Relaxed structures: Sn3Si4C3

One point defect at a time was put into Sn3Si4C3: C vacancy (site 3 of 3); Sn-on-Si antisite (next to 1 C); Sn vacancy (site 3 of 3). The perfect cell has 30 atoms. Its lattice was held, and the atoms relaxed.

Sn3Si4C3 (P1), relaxed in r2SCAN:
30
Lattice="0.0024 6.3247 -0.0002 -5.4785 3.1603 0.0002 -1.827 1.053 15.5009" pbc="T T T"
Sn -3.652 2.107 0.84
Sn -5.477 5.268 0.84
Sn -1.824 5.27 0.84
C -1.826 1.054 1.599
C -3.651 4.215 1.599
C -5.476 7.377 1.599
Si -3.652 4.214 3.461
Si -5.477 7.376 3.461
Si -1.824 7.377 3.46
Sn -5.478 3.159 4.775
Sn -1.825 3.161 4.774
Sn -3.651 6.322 4.774
Sn -5.477 3.161 7.585
Sn -1.824 3.163 7.585
Sn -3.649 6.324 7.585
C -3.651 2.108 8.333
C -5.476 5.27 8.333
C -1.823 5.271 8.333
C -5.479 5.268 9.908
C -1.826 5.269 9.908
C -3.651 8.431 9.908
Si -3.654 4.214 10.523
Si -5.479 7.375 10.523
Si -1.826 7.377 10.523
Si -3.654 4.215 12.87
Si -5.479 7.376 12.87
Si -1.826 7.378 12.869
Si -5.48 3.16 13.737
Si -1.827 3.162 13.737
Si -3.653 6.323 13.737

Sn3Si4C3 (P1), relaxed in PBEsol:
30
Lattice="0.001 6.2356 0.0001 -5.4007 3.1169 -0.0001 -1.7999 1.0392 15.6316" pbc="T T T"
Sn -3.6 2.078 0.831
Sn -5.4 5.196 0.831
Sn -1.799 5.196 0.831
C -1.799 1.039 1.61
C -3.599 4.157 1.61
C -5.399 7.274 1.61
Si -1.8 1.04 3.47
Si -3.6 4.157 3.47
Si -5.4 7.275 3.47
Sn -5.401 3.118 4.85
Sn -1.8 3.119 4.85
Sn -3.6 6.236 4.85
Sn -1.8 3.117 7.659
Sn -3.599 6.234 7.659
Sn -5.399 9.352 7.659
C -3.6 2.077 8.424
C -5.4 5.195 8.424
C -1.799 5.196 8.424
C -3.601 2.078 9.99
C -5.401 5.196 9.99
C -1.8 5.196 9.99
Si -1.802 1.039 10.603
Si -3.601 4.157 10.603
Si -5.401 7.275 10.603
Si -1.8 1.039 12.953
Si -3.599 4.156 12.953
Si -5.399 7.274 12.953
Si -5.4 3.117 13.861
Si -1.799 3.117 13.861
Si -3.599 6.235 13.861

Sn3Si4C3 (P1), relaxed in r2SCAN+SOC:
30
Lattice="0.0037 6.3239 -0.0011 -5.4785 3.1588 0.0011 -1.8307 1.0503 15.4802" pbc="T T T"
Sn -3.653 2.105 0.841
Sn -5.477 5.266 0.841
Sn -1.824 5.268 0.84
C -1.826 1.053 1.597
C -3.651 4.214 1.597
C -5.476 7.375 1.597
Si -1.826 1.052 3.459
Si -3.651 4.213 3.459
Si -5.476 7.374 3.459
Sn -5.477 3.159 4.767
Sn -1.823 3.161 4.766
Sn -3.648 6.322 4.766
Sn -1.828 3.159 7.573
Sn -3.653 6.32 7.573
Sn -5.478 9.48 7.573
C -3.655 2.104 8.321
C -5.48 5.265 8.321
C -1.826 5.267 8.32
C -3.656 2.104 9.895
C -5.48 5.265 9.895
C -1.827 5.267 9.894
Si -3.656 4.212 10.509
Si -5.481 7.373 10.509
Si -1.827 7.375 10.508
Si -3.656 4.212 12.854
Si -5.481 7.373 12.854
Si -1.828 7.375 12.853
Si -5.483 3.157 13.72
Si -1.829 3.159 13.719
Si -3.654 6.32 13.719

A neutral C vacancy (site 3 of 3) in Sn3Si4C3 (P1), 30-atom cell, relaxed in r2SCAN:
29
Lattice="0.0024 6.3247 -0.0002 -5.4785 3.1603 0.0002 -1.827 1.053 15.5009" pbc="T T T"
Sn -5.558 5.314 0.899
Sn -1.74 5.317 0.894
Sn -3.649 8.334 0.894
C -1.824 1.052 1.68
C -5.475 7.376 1.68
Si -3.646 4.212 2.15
Si -5.477 7.38 3.516
Si -1.826 7.377 3.516
Sn -5.176 3.339 4.727
Sn -2.135 3.341 4.718
Sn -3.653 5.973 4.726
Sn -1.82 3.158 7.579
Sn -3.65 6.335 7.581
Sn -5.486 9.478 7.581
C -3.653 2.116 8.412
C -5.471 5.264 8.397
C -1.833 5.266 8.412
C -5.482 5.271 9.95
C -1.823 5.271 9.964
C -3.651 8.429 9.964
Si -1.817 1.059 10.606
Si -3.664 4.22 10.61
Si -5.479 7.364 10.606
Si -1.812 1.061 12.94
Si -3.667 4.222 12.945
Si -5.478 7.358 12.94
Si -1.847 3.173 13.803
Si -3.628 6.336 13.801
Si -5.477 9.457 13.801

A neutral C vacancy (site 3 of 3) in Sn3Si4C3 (P1), 30-atom cell, relaxed in PBEsol:
29
Lattice="0.001 6.2356 0.0001 -5.4007 3.1169 -0.0001 -1.7999 1.0392 15.6316" pbc="T T T"
Sn -5.455 5.227 0.893
Sn -1.743 5.228 0.892
Sn -3.599 8.249 0.891
C -1.8 1.039 1.68
C -5.399 7.274 1.68
Si -3.598 4.155 2.248
Si -5.4 7.276 3.511
Si -1.801 7.275 3.511
Sn -5.107 3.29 4.79
Sn -2.097 3.29 4.787
Sn -3.601 5.895 4.79
Sn -1.791 3.113 7.65
Sn -3.597 6.247 7.651
Sn -5.409 9.344 7.65
C -3.6 2.085 8.501
C -5.393 5.191 8.487
C -1.805 5.192 8.501
C -5.401 5.196 10.032
C -1.799 5.196 10.047
C -3.599 8.313 10.047
Si -1.792 1.043 10.683
Si -3.608 4.161 10.685
Si -5.4 7.265 10.683
Si -1.785 1.048 13.021
Si -3.616 4.166 13.024
Si -5.4 7.256 13.021
Si -1.821 3.13 13.929
Si -3.578 6.249 13.929
Si -5.4 9.327 13.928

A neutral C vacancy (site 3 of 3) in Sn3Si4C3 (P1), 30-atom cell, relaxed in r2SCAN+SOC:
29
Lattice="0.0037 6.3239 -0.0011 -5.4785 3.1588 0.0011 -1.8307 1.0503 15.4802" pbc="T T T"
Sn -5.555 5.311 0.907
Sn -1.733 5.315 0.889
Sn -3.644 8.329 0.893
C -5.469 7.375 1.68
C -1.818 7.372 1.678
Si -3.634 4.208 2.146
Si -5.478 7.384 3.517
Si -1.831 7.371 3.515
Sn -5.183 3.342 4.729
Sn -2.143 3.343 4.7
Sn -3.661 5.971 4.723
Sn -1.824 3.157 7.561
Sn -3.653 6.333 7.57
Sn -5.49 9.474 7.571
C -3.656 2.114 8.398
C -5.474 5.262 8.382
C -1.836 5.263 8.397
C -5.487 5.269 9.935
C -3.651 8.427 9.95
C -1.825 5.268 9.95
Si -1.821 1.059 10.59
Si -3.665 4.216 10.596
Si -5.484 7.359 10.591
Si -1.813 1.06 12.923
Si -3.667 4.217 12.93
Si -5.48 7.353 12.924
Si -1.847 3.17 13.791
Si -3.628 6.334 13.78
Si -5.477 9.453 13.782
